Relaxed structures: ZrTaAg

In ZrTaAg, every Ta atom was replaced by V, Hf or W. Each began in the structure of ZrTaAg, and the atoms and the lattice relaxed within its symmetry.

ZrTaAg (P4/nmm), relaxed in SG4 (VASP):
{"group": "P4/nmm", "origin": 2, "cell": {"a": 3.393, "c": 9.748}, "sites": [["Ag", "2c", 0.25, 0.25, 0.0754], ["Ta", "2c", 0.25, 0.25, 0.4235], ["Zr", "2c", 0.25, 0.25, 0.7547]]}

ZrTaAg (P4/nmm), relaxed in rev-vdW-DF2 (VASP):
{"group": "P4/nmm", "origin": 2, "cell": {"a": 3.407, "c": 9.826}, "sites": [["Ag", "2c", 0.25, 0.25, 0.0763], ["Ta", "2c", 0.25, 0.25, 0.4237], ["Zr", "2c", 0.25, 0.25, 0.7534]]}

ZrTaAg (P4/nmm), relaxed in MS2 (VASP):
{"group": "P4/nmm", "origin": 2, "cell": {"a": 3.397, "c": 9.789}, "sites": [["Ag", "2c", 0.25, 0.25, 0.0753], ["Ta", "2c", 0.25, 0.25, 0.4245], ["Zr", "2c", 0.25, 0.25, 0.7538]]}

ZrTaAg (P4/nmm), relaxed in HISS+SOC (our DFT code):
{"group": "P4/nmm", "origin": 2, "cell": {"a": 3.431, "c": 9.838}, "sites": [["Ag", "2c", 0.25, 0.25, 0.0766], ["Ta", "2c", 0.25, 0.25, 0.4243], ["Zr", "2c", 0.25, 0.25, 0.7532]]}

ZrTaAg (P4/nmm), relaxed in HSE06 (our DFT code):
{"group": "P4/nmm", "origin": 2, "cell": {"a": 3.427, "c": 9.862}, "sites": [["Ag", "2c", 0.25, 0.25, 0.0768], ["Ta", "2c", 0.25, 0.25, 0.4242], ["Zr", "2c", 0.25, 0.25, 0.7522]]}

ZrVAg (P4/nmm), relaxed in SG4 (VASP):
{"group": "P4/nmm", "origin": 2, "cell": {"a": 3.071, "c": 11.006}, "sites": [["Ag", "2c", 0.25, 0.25, 0.0828], ["V", "2c", 0.25, 0.25, 0.4426], ["Zr", "2c", 0.25, 0.25, 0.7253]]}

ZrVAg (P4/nmm), relaxed in rev-vdW-DF2 (VASP):
{"group": "P4/nmm", "origin": 2, "cell": {"a": 3.084, "c": 11.102}, "sites": [["Ag", "2c", 0.25, 0.25, 0.0841], ["V", "2c", 0.25, 0.25, 0.4432], ["Zr", "2c", 0.25, 0.25, 0.7238]]}

ZrVAg (P4/nmm), relaxed in MS2 (VASP):
{"group": "P4/nmm", "origin": 2, "cell": {"a": 3.091, "c": 11.008}, "sites": [["Ag", "2c", 0.25, 0.25, 0.0825], ["V", "2c", 0.25, 0.25, 0.4419], ["Zr", "2c", 0.25, 0.25, 0.7252]]}

ZrVAg (P4/nmm), relaxed in HISS+SOC (our DFT code):
{"group": "P4/nmm", "origin": 2, "cell": {"a": 3.14, "c": 10.886}, "sites": [["Ag", "2c", 0.25, 0.25, 0.0837], ["V", "2c", 0.25, 0.25, 0.4432], ["Zr", "2c", 0.25, 0.25, 0.7202]]}

ZrVAg (P4/nmm), relaxed in HSE06 (our DFT code):
{"group": "P4/nmm", "origin": 2, "cell": {"a": 3.111, "c": 11.085}, "sites": [["Ag", "2c", 0.25, 0.25, 0.0846], ["V", "2c", 0.25, 0.25, 0.444], ["Zr", "2c", 0.25, 0.25, 0.7201]]}

ZrHfAg (P4/nmm), relaxed in SG4 (VASP):
{"group": "P4/nmm", "origin": 2, "cell": {"a": 3.103, "c": 12.562}, "sites": [["Ag", "2c", 0.25, 0.25, 0.0714], ["Hf", "2c", 0.25, 0.25, 0.4125], ["Zr", "2c", 0.25, 0.25, 0.7636]]}

ZrHfAg (P4/nmm), relaxed in rev-vdW-DF2 (VASP):
{"group": "P4/nmm", "origin": 2, "cell": {"a": 3.116, "c": 12.657}, "sites": [["Ag", "2c", 0.25, 0.25, 0.0727], ["Hf", "2c", 0.25, 0.25, 0.4132], ["Zr", "2c", 0.25, 0.25, 0.7618]]}

ZrHfAg (P4/nmm), relaxed in MS2 (VASP):
{"group": "P4/nmm", "origin": 2, "cell": {"a": 3.111, "c": 12.581}, "sites": [["Ag", "2c", 0.25, 0.25, 0.0716], ["Hf", "2c", 0.25, 0.25, 0.4135], ["Zr", "2c", 0.25, 0.25, 0.7624]]}

ZrHfAg (P4/nmm), relaxed in HISS+SOC (our DFT code):
{"group": "P4/nmm", "origin": 2, "cell": {"a": 3.193, "c": 12.609}, "sites": [["Ag", "2c", 0.25, 0.25, 0.0713], ["Hf", "2c", 0.25, 0.25, 0.4054], ["Zr", "2c", 0.25, 0.25, 0.764]]}

ZrHfAg (P4/nmm), relaxed in HSE06 (our DFT code):
{"group": "P4/nmm", "origin": 2, "cell": {"a": 3.186, "c": 12.621}, "sites": [["Ag", "2c", 0.25, 0.25, 0.0719], ["Hf", "2c", 0.25, 0.25, 0.4064], ["Zr", "2c", 0.25, 0.25, 0.7634]]}

ZrWAg (P4/nmm), relaxed in PBEsol (our DFT code):
{"group": "P4/nmm", "origin": 2, "cell": {"a": 3.268, "c": 10.014}, "sites": [["Ag", "2c", 0.25, 0.25, 0.0772], ["W", "2c", 0.25, 0.25, 0.4272], ["Zr", "2c", 0.25, 0.25, 0.7474]]}

ZrWAg (P4/nmm), relaxed in SG4 (VASP):
{"group": "P4/nmm", "origin": 2, "cell": {"a": 3.278, "c": 9.968}, "sites": [["Ag", "2c", 0.25, 0.25, 0.0768], ["W", "2c", 0.25, 0.25, 0.4266], ["Zr", "2c", 0.25, 0.25, 0.7482]]}

ZrWAg (P4/nmm), relaxed in rev-vdW-DF2 (VASP):
{"group": "P4/nmm", "origin": 2, "cell": {"a": 3.275, "c": 10.184}, "sites": [["Ag", "2c", 0.25, 0.25, 0.0779], ["W", "2c", 0.25, 0.25, 0.4279], ["Zr", "2c", 0.25, 0.25, 0.7457]]}

ZrWAg (P4/nmm), relaxed in MS2 (VASP) (doubtful: it relaxed to a cell whose proportions differ from the given one's by over 8%):
{"group": "P4/nmm", "origin": 2, "cell": {"a": 3.155, "c": 11.013}, "sites": [["Ag", "2c", 0.25, 0.25, 0.0785], ["W", "2c", 0.25, 0.25, 0.4343], ["Zr", "2c", 0.25, 0.25, 0.7354]]}

ZrWAg (P4/nmm), relaxed in HISS+SOC (our DFT code):
{"group": "P4/nmm", "origin": 2, "cell": {"a": 3.306, "c": 10.011}, "sites": [["Ag", "2c", 0.25, 0.25, 0.0778], ["W", "2c", 0.25, 0.25, 0.4266], ["Zr", "2c", 0.25, 0.25, 0.7458]]}

ZrWAg (P4/nmm), relaxed in HSE06 (our DFT code):
{"group": "P4/nmm", "origin": 2, "cell": {"a": 3.307, "c": 10.01}, "sites": [["Ag", "2c", 0.25, 0.25, 0.0781], ["W", "2c", 0.25, 0.25, 0.4265], ["Zr", "2c", 0.25, 0.25, 0.7455]]}

ZrHfAg (P4/nmm), held on the lattice of ZrTaAg, relaxed in r2SCAN (our DFT code):
{"group": "P4/nmm", "origin": 2, "cell": {"a": 3.418, "c": 9.858}, "sites": [["Ag", "2c", 0.25, 0.25, 0.0726], ["Hf", "2c", 0.25, 0.25, 0.4102], ["Zr", "2c", 0.25, 0.25, 0.7709]]}

ZrHfAg (P4/nmm), held on the lattice of ZrTaAg, relaxed in PBEsol (our DFT code):
{"group": "P4/nmm", "origin": 2, "cell": {"a": 3.388, "c": 9.743}, "sites": [["Ag", "2c", 0.25, 0.25, 0.0733], ["Hf", "2c", 0.25, 0.25, 0.4126], ["Zr", "2c", 0.25, 0.25, 0.7681]]}

ZrHfAg (P4/nmm), held on the lattice of ZrTaAg, relaxed in SG4 (VASP):
{"group": "P4/nmm", "origin": 2, "cell": {"a": 3.393, "c": 9.747}, "sites": [["Ag", "2c", 0.25, 0.25, 0.0729], ["Hf", "2c", 0.25, 0.25, 0.4118], ["Zr", "2c", 0.25, 0.25, 0.7693]]}

ZrHfAg (P4/nmm), held on the lattice of ZrTaAg, relaxed in rev-vdW-DF2 (VASP):
{"group": "P4/nmm", "origin": 2, "cell": {"a": 3.407, "c": 9.826}, "sites": [["Ag", "2c", 0.25, 0.25, 0.0735], ["Hf", "2c", 0.25, 0.25, 0.412], ["Zr", "2c", 0.25, 0.25, 0.7682]]}

ZrHfAg (P4/nmm), held on the lattice of ZrTaAg, relaxed in MS2 (VASP):
{"group": "P4/nmm", "origin": 2, "cell": {"a": 3.397, "c": 9.788}, "sites": [["Ag", "2c", 0.25, 0.25, 0.0728], ["Hf", "2c", 0.25, 0.25, 0.4135], ["Zr", "2c", 0.25, 0.25, 0.7678]]}

ZrHfAg (P4/nmm), held on the lattice of ZrTaAg, relaxed in HISS+SOC (our DFT code):
{"group": "P4/nmm", "origin": 2, "cell": {"a": 3.43, "c": 9.845}, "sites": [["Ag", "2c", 0.25, 0.25, 0.0716], ["Hf", "2c", 0.25, 0.25, 0.4056], ["Zr", "2c", 0.25, 0.25, 0.7749]]}

ZrHfAg (P4/nmm), held on the lattice of ZrTaAg, relaxed in HSE06 (our DFT code):
{"group": "P4/nmm", "origin": 2, "cell": {"a": 3.426, "c": 9.868}, "sites": [["Ag", "2c", 0.25, 0.25, 0.0721], ["Hf", "2c", 0.25, 0.25, 0.4069], ["Zr", "2c", 0.25, 0.25, 0.7735]]}
